Relaxed structures: Sc3InAl2N6

One point defect at a time was put into Sc3InAl2N6: In-on-Al antisite (5-fold site); Al-on-Sc antisite (site 3 of 3). The perfect cell has 36 atoms. Its lattice was held, and the atoms relaxed.

Sc3InAl2N6 (Cm), relaxed in r2SCAN (VASP):
{"group": "Cm", "cell": {"a": 13.836, "b": 3.102, "c": 6.162, "beta": 102.93}, "sites": [["Al", "2a", 0.1828, 0.5, 0.8415], ["Al", "2a", 0.3311, 0, 0.6698], ["In", "2a", 0.0003, 0, 0.503], ["N", "2a", 0.0011, 0.5, 0.2395], ["N", "2a", 0.168, 0, 0.066], ["N", "2a", 0.1751, 0, 0.6116], ["N", "2a", 0.3267, 0.5, 0.4272], ["N", "2a", 0.3285, 0.5, 0.9027], ["N", "2a", 0.4847, 0, 0.7448], ["Sc", "2a", 0.0004, 0, 0.9868], ["Sc", "2a", 0.1676, 0.5, 0.3387], ["Sc", "2a", 0.3334, 0, 0.1684]]}

Sc3InAl2N6 (Cm), relaxed in PBEsol (VASP):
{"group": "Cm", "cell": {"a": 13.709, "b": 3.098, "c": 6.139, "beta": 103.03}, "sites": [["Al", "2a", 0.1792, 0.5, 0.8412], ["Al", "2a", 0.3305, 0, 0.67], ["In", "2a", 0.0003, 0, 0.5008], ["N", "2a", 0.001, 0.5, 0.2366], ["N", "2a", 0.1679, 0, 0.0695], ["N", "2a", 0.1751, 0, 0.6109], ["N", "2a", 0.3272, 0.5, 0.4272], ["N", "2a", 0.329, 0.5, 0.9039], ["N", "2a", 0.4892, 0, 0.7468], ["Sc", "2a", 0.0001, 0, 0.987], ["Sc", "2a", 0.1672, 0.5, 0.3385], ["Sc", "2a", 0.3331, 0, 0.1676]]}

Sc3InAl2N6 (Cm), relaxed in SG4 (VASP):
{"group": "Cm", "cell": {"a": 13.68, "b": 3.096, "c": 6.136, "beta": 103.05}, "sites": [["Al", "2a", 0.1695, 0.5, 0.33], ["Al", "2a", 0.3213, 0, 0.1591], ["In", "2a", 0.4997, 0.5, 0.4993], ["N", "2a", 0.0101, 0.5, 0.2527], ["N", "2a", 0.171, 0, 0.0963], ["N", "2a", 0.1726, 0, 0.5724], ["N", "2a", 0.3248, 0.5, 0.3891], ["N", "2a", 0.3321, 0.5, 0.9304], ["N", "2a", 0.499, 0, 0.7636], ["Sc", "2a", 0.167, 0.5, 0.8328], ["Sc", "2a", 0.3328, 0, 0.6614], ["Sc", "2a", 0.4999, 0.5, 0.013]]}

A neutral In-on-Al antisite (5-fold site) in Sc3InAl2N6 (Cm), 36-atom cell, relaxed in r2SCAN (VASP):
36
Lattice="1.4171 3.1015 -5.9972 -6.9176 -1.5508 -0.0439 -1.4171 6.203 5.9972" pbc="T T T"
Sc -3.658 3.089 -4.005
N -1.587 3.093 -3.428
In 0.683 3.082 -2.997
N -3.929 1.44 -2.412
N -3.92 4.764 -2.423
Al -1.853 1.53 -1.997
Al -1.859 4.658 -2.001
N 0.186 1.542 -1.524
N 0.18 4.659 -1.536
Al -4.17 -0.049 -0.984
In -4.347 3.1 -0.998
Al -4.156 6.25 -0.977
N -2.228 -0.002 -0.596
N -2.131 3.099 -0.579
N -2.222 6.207 -0.601
Sc 0.009 3.078 -0.059
Sc 0.003 6.229 -0.067
N -4.713 4.771 0.431
N -4.678 7.754 0.357
N -4.713 1.434 0.456
Sc -2.548 1.547 0.985
Sc -2.54 4.658 0.985
Sc -2.541 7.753 1.001
N -7.249 -0.016 1.406
N -7.231 3.116 1.382
N -0.343 7.756 1.429
Sc -5.081 3.117 2.03
Sc -5.075 6.204 1.999
N -2.987 3.108 2.53
N -2.98 6.204 2.553
In -0.727 3.121 2.987
In -7.616 4.652 2.971
N -5.35 4.65 3.645
Al -3.273 4.667 3.995
N -1.269 4.654 4.46
Sc -8.312 4.65 5.873

A neutral In-on-Al antisite (5-fold site) in Sc3InAl2N6 (Cm), 36-atom cell, relaxed in PBEsol (VASP):
36
Lattice="1.4132 3.0976 -5.9743 -6.8542 -1.5488 -0.0333 -1.4132 6.1951 5.9743" pbc="T T T"
Sc -3.624 3.084 -3.978
N -1.564 3.081 -3.413
In 0.681 3.08 -2.997
N -3.886 1.442 -2.4
N -3.878 4.755 -2.408
Al -1.846 1.525 -1.989
Al -1.842 4.656 -1.989
N 0.278 1.541 -1.498
N 0.181 4.654 -1.531
Al -4.198 -0.047 -0.978
In -4.313 3.096 -0.982
Al -4.166 6.24 -0.969
N -2.204 0 -0.585
N -2.103 3.088 -0.565
N -2.202 6.202 -0.587
Sc 0.014 3.077 -0.058
Sc 0 6.219 -0.069
N -4.646 7.742 0.387
N -4.676 1.438 0.483
N -4.674 4.76 0.455
Sc -2.527 1.543 0.981
Sc -2.52 4.653 0.983
Sc -2.525 7.744 0.992
N -7.183 -0.016 1.396
N -7.162 3.111 1.369
N -0.338 7.747 1.407
Sc -5.04 3.112 2.024
Sc -5.038 6.197 1.997
N -2.96 3.109 2.518
N -2.949 6.198 2.549
In -0.721 3.115 2.966
In -7.547 4.646 2.955
N -5.306 4.644 3.631
Al -3.261 4.661 3.985
N -1.206 4.648 4.455
Sc -1.395 6.192 5.896

A neutral In-on-Al antisite (5-fold site) in Sc3InAl2N6 (Cm), 36-atom cell, relaxed in SG4 (VASP):
36
Lattice="1.4125 3.0959 -5.9709 -6.8398 -1.5479 -0.0306 -1.4125 6.1917 5.9709" pbc="T T T"
Sc -3.619 3.085 -3.976
N -1.557 3.066 -3.397
In 0.673 3.077 -2.996
N -3.88 1.451 -2.409
N -3.868 4.751 -2.402
Al -1.913 1.519 -2.004
Al -1.838 4.653 -1.988
N -6.376 -0.005 -1.483
N 0.181 4.651 -1.529
Al -4.269 -0.052 -0.993
In -4.313 3.096 -0.979
Al -4.164 6.236 -0.971
N -2.2 0.008 -0.595
N -2.091 3.075 -0.574
N -2.198 6.197 -0.584
Sc -6.824 1.528 -0.087
Sc -0.006 6.216 -0.071
N -4.635 7.729 0.4
N -4.664 1.451 0.502
N -4.661 4.757 0.458
Sc -2.524 1.54 0.972
Sc -2.515 4.651 0.986
Sc -2.528 7.744 0.98
N -7.173 -0.017 1.396
N -7.151 3.11 1.369
N -0.34 7.743 1.403
Sc -5.028 3.11 2.025
Sc -5.035 6.193 1.993
N -2.95 3.108 2.519
N -2.94 6.206 2.563
In -0.721 3.114 2.963
In -7.535 4.644 2.955
N -5.287 4.635 3.627
Al -3.266 4.663 3.985
N -1.194 4.646 4.456
Sc -1.397 6.188 5.891

A neutral Al-on-Sc antisite (site 3 of 3) in Sc3InAl2N6 (Cm), 36-atom cell, relaxed in r2SCAN (VASP):
36
Lattice="1.4171 3.1015 -5.9972 -6.9176 -1.5508 -0.0439 -1.4171 6.203 5.9972" pbc="T T T"
Sc -3.641 3.091 -4.022
N -1.556 3.016 -3.54
In 0.701 3.095 -2.987
In -6.203 4.649 -3.018
N -3.928 1.547 -2.358
N -3.92 4.649 -2.348
Al -1.838 1.589 -2.091
Al -1.873 4.679 -1.972
N 0.132 1.546 -1.526
N 0.111 4.656 -1.538
Al -4.141 -0.023 -0.974
Al -4.133 3.095 -0.979
Al -4.168 6.221 -0.951
N -2.223 3.111 -0.61
N -2.244 -0.103 -0.537
N -2.253 6.262 -0.537
Sc 0.015 3.1 -0.081
Sc 0.011 6.212 -0.056
N -4.675 1.549 0.36
N -4.688 4.66 0.378
N -4.639 7.748 0.371
Sc -2.536 1.513 0.984
Sc -2.544 4.686 1.023
Al -2.575 7.755 0.964
N -7.235 -0.001 1.393
N -7.241 3.1 1.401
N -0.411 7.754 1.429
Sc -5.072 3.105 2.008
Sc -5.063 6.216 2.003
N -2.981 6.313 2.466
N -3.003 3.1 2.567
In -0.726 6.214 3.011
N -5.353 4.66 3.634
Al -3.3 4.611 4.081
N -1.272 4.652 4.466
Sc -1.423 6.192 5.925

A neutral Al-on-Sc antisite (site 3 of 3) in Sc3InAl2N6 (Cm), 36-atom cell, relaxed in PBEsol (VASP):
36
Lattice="1.4132 3.0976 -5.9743 -6.8542 -1.5488 -0.0333 -1.4132 6.1951 5.9743" pbc="T T T"
Sc -3.605 3.086 -3.992
N -1.531 3.017 -3.512
In 0.701 3.092 -2.983
In -6.138 4.643 -3.009
N -3.895 1.546 -2.348
N -3.882 4.643 -2.338
Al -1.829 1.568 -2.05
Al -1.854 4.667 -1.965
N 0.191 1.543 -1.504
N 0.158 4.651 -1.521
Al -4.152 -0.016 -0.968
Al -4.138 3.094 -0.967
Al -4.171 6.211 -0.951
N -2.2 3.105 -0.594
N -2.218 -0.078 -0.544
N -2.23 6.255 -0.532
Sc 0.014 3.096 -0.077
Sc 0.005 6.203 -0.06
N -4.641 1.548 0.388
N -4.654 4.653 0.402
N -4.598 7.739 0.396
Sc -2.517 1.514 0.983
Sc -2.525 4.677 1.015
Al -2.548 7.745 0.956
N -7.167 -0.002 1.382
N -7.175 3.096 1.387
N -0.414 7.745 1.41
Sc -5.034 3.1 2.001
Sc -5.029 6.205 2
N -2.958 6.279 2.482
N -2.971 3.096 2.555
In -0.717 6.204 2.99
N -5.313 4.655 3.617
Al -3.279 4.623 4.045
N -1.208 4.647 4.464
Sc -1.411 6.186 5.905

A neutral Al-on-Sc antisite (site 3 of 3) in Sc3InAl2N6 (Cm), 36-atom cell, relaxed in SG4 (VASP):
36
Lattice="1.4125 3.0959 -5.9709 -6.8398 -1.5479 -0.0306 -1.4125 6.1917 5.9709" pbc="T T T"
Sc -3.595 3.084 -3.986
N -1.525 3.015 -3.506
In 0.7 3.09 -2.982
In -6.124 4.64 -3.006
N -3.887 1.545 -2.344
N -3.873 4.64 -2.335
Al -1.827 1.565 -2.045
Al -1.85 4.664 -1.963
N 0.207 1.542 -1.499
N 0.168 4.649 -1.517
Al -4.154 -0.016 -0.968
Al -4.138 3.092 -0.967
Al -4.175 6.208 -0.952
N -2.195 3.102 -0.594
N -2.212 -0.077 -0.547
N -2.226 6.253 -0.533
Sc 0.014 3.095 -0.076
Sc 0.003 6.2 -0.061
N -4.631 1.547 0.39
N -4.645 4.65 0.405
N -4.586 7.735 0.399
Sc -2.513 1.513 0.981
Sc -2.521 4.675 1.011
Al -2.543 7.741 0.953
N -7.153 -0.002 1.382
N -7.161 3.095 1.387
N -0.416 7.741 1.407
Sc -5.025 3.098 2.002
Sc -5.02 6.202 2.001
N -2.952 6.273 2.487
N -2.964 3.096 2.558
In -0.717 6.201 2.987
N -5.304 4.653 3.616
Al -3.279 4.622 4.04
N -1.186 4.644 4.467
Sc -1.41 6.183 5.902
